Relaxed structures: SrRuCoO6

One point defect at a time was put into SrRuCoO6: O vacancy; Sr interstitial; Ru interstitial. The perfect cell has 27 atoms. Its lattice was held, and the atoms relaxed.

SrRuCoO6 (P312), spin-polarized, relaxed in r2SCAN (VASP):
{"group": "P312", "cell": {"a": 5.03, "c": 5.298}, "sites": [["Co", "1d", "1/3", "2/3", 0.5], ["O", "6l", 0.0067, 0.3928, 0.6978], ["Ru", "1f", "2/3", "1/3", 0.5], ["Sr", "1a", 0, 0, 0]]}

A neutral O vacancy in SrRuCoO6 (P312), 27-atom cell, spin-polarized, relaxed in r2SCAN (VASP):
26
Lattice="-2.5151 4.3562 5.298 -2.5151 -4.3562 5.298 5.0301 0 5.298" pbc="T T T"
O -1.017 -1.757 3.739
O 1.866 -0.051 3.675
Sr -2.476 -4.267 5.274
Sr -0.034 -0.2 5.289
O -2.119 0.031 6.731
O -1.415 -2.576 6.829
O 0.81 1.632 6.821
O 3.171 -0.063 6.907
O -1.58 2.717 6.901
O 0.96 -1.501 7.033
Ru 2.317 1.431 7.768
Co -2.328 -1.373 7.882
Ru -2.554 1.458 7.922
Co -0.041 2.915 7.931
Ru 0.065 -2.946 7.974
Co 2.521 -1.425 7.995
O -0.938 1.629 8.922
O 1.553 2.739 8.944
O -3.029 -0.059 8.981
O 1.488 -2.506 9.132
O -1.099 -1.791 9.107
O 2.176 0.134 9.067
Sr 0.09 -0.052 10.565
O -1.857 -0.014 12.217
O 1.073 -1.851 12.348
O 0.834 1.675 12.266

A neutral O vacancy in SrRuCoO6 (P312), 27-atom cell, spin-polarized, relaxed in PBEsol (VASP) (doubtful):
26
Lattice="-2.5147 4.3555 5.2216 -2.5147 -4.3555 5.2216 5.0293 0 5.2216" pbc="T T T"
O 1.876 -0.061 3.631
O -0.991 -1.717 3.676
Sr -2.459 -4.265 5.219
Sr -0.035 -0.174 5.26
O -2.141 0.031 6.621
O -1.416 -2.542 6.739
O 3.186 -0.085 6.832
O 0.839 1.671 6.751
O -1.553 2.709 6.775
O 0.969 -1.52 6.963
Ru 2.384 1.46 7.689
Co -2.4 -1.378 7.767
Ru -2.549 1.447 7.784
Co -0.046 2.927 7.818
Ru 0.027 -2.918 7.9
Co 2.535 -1.412 7.891
O -0.927 1.619 8.792
O 1.567 2.791 8.773
O -3.026 -0.076 8.859
O 2.152 0.114 8.944
O 1.517 -2.55 8.979
O -1.158 -1.846 8.979
Sr 0.05 -0.049 10.423
O 1.124 -1.912 12.035
O -1.916 0.005 12.042
O 0.826 1.662 12.078

A neutral Sr interstitial in SrRuCoO6 (P312), 27-atom cell, spin-polarized, relaxed in PBEsol (VASP) (doubtful):
{"group": "R32", "cell": {"a": 8.711, "c": 15.665}, "sites": [["Co", "9e", 0, 0.6684, 0.5], ["O", "18f", 0.0394, 0.8484, 0.4289], ["O", "18f", 0.0702, 0.853, 0.7536], ["O", "18f", 0.0984, 0.8886, 0.1162], ["Ru", "3b", 0, 0, 0.5], ["Ru", "6c", 0, 0, 0.1887], ["Sr", "3a", 0, 0, 0], ["Sr", "9d", 0, 0.3881, 0]]}

A neutral Ru interstitial in SrRuCoO6 (P312), 27-atom cell, spin-polarized, relaxed in r2SCAN (VASP):
28
Lattice="-2.5151 4.3562 5.298 -2.5151 -4.3562 5.298 5.0301 0 5.298" pbc="T T T"
Sr -0.098 -0.011 0.336
O -0.988 -1.646 3.535
O 1.837 0.011 3.597
O -1.04 1.595 3.556
Sr -0.03 -0.044 5.294
O -1.729 -2.538 6.842
O 2.898 -0.178 6.84
O -1.436 2.666 6.832
O 0.856 -1.689 6.992
O -1.954 0.011 7.032
O 0.878 1.587 7.053
Ru -0.238 -2.828 7.943
Co -2.683 -1.416 7.943
Ru -2.435 1.527 7.933
Co 0.003 2.941 7.933
Co 2.432 -1.565 7.953
Ru 2.437 1.253 7.953
O 1.623 -2.928 9.012
O -1.235 -1.682 9.045
O -3.441 -0.018 9.012
O -0.965 1.843 9.047
O 1.598 2.898 9.009
O 1.951 -0.181 9.055
Sr -0.093 -0.002 10.252
O 0.756 -1.459 12.172
O -1.736 -0.033 12.172
O 0.751 1.431 12.175
Ru -0.073 -0.019 13.241

A neutral Ru interstitial in SrRuCoO6 (P312), 27-atom cell, spin-polarized, relaxed in PBEsol (VASP):
28
Lattice="-2.5147 4.3555 5.2216 -2.5147 -4.3555 5.2216 5.0293 0 5.2216" pbc="T T T"
Sr -0.064 -0.028 0.34
O -0.994 -1.644 3.504
O 1.829 -0.019 3.54
O -1.019 1.611 3.523
Sr -0.045 -0.036 5.218
O -1.689 -2.544 6.741
O 2.913 -0.156 6.736
O -1.441 2.624 6.73
O 0.878 -1.667 6.896
O -1.957 -0.015 6.913
O 0.874 1.59 6.932
Ru -0.19 -2.855 7.829
Co 2.443 -1.539 7.841
Co -2.657 -1.431 7.829
Ru 2.448 1.292 7.834
Ru -2.463 1.497 7.823
Co -0.014 2.918 7.816
O -3.469 -0.033 8.846
O 1.601 -2.858 8.934
O -1.209 -1.713 8.916
O 1.983 -0.156 8.928
O -0.976 1.819 8.921
O 1.577 2.889 8.873
Sr -0.061 -0.022 10.096
O -1.807 -0.049 11.945
O 0.756 -1.427 12.033
O 0.748 1.453 12.006
Ru -0.15 0.025 13.05
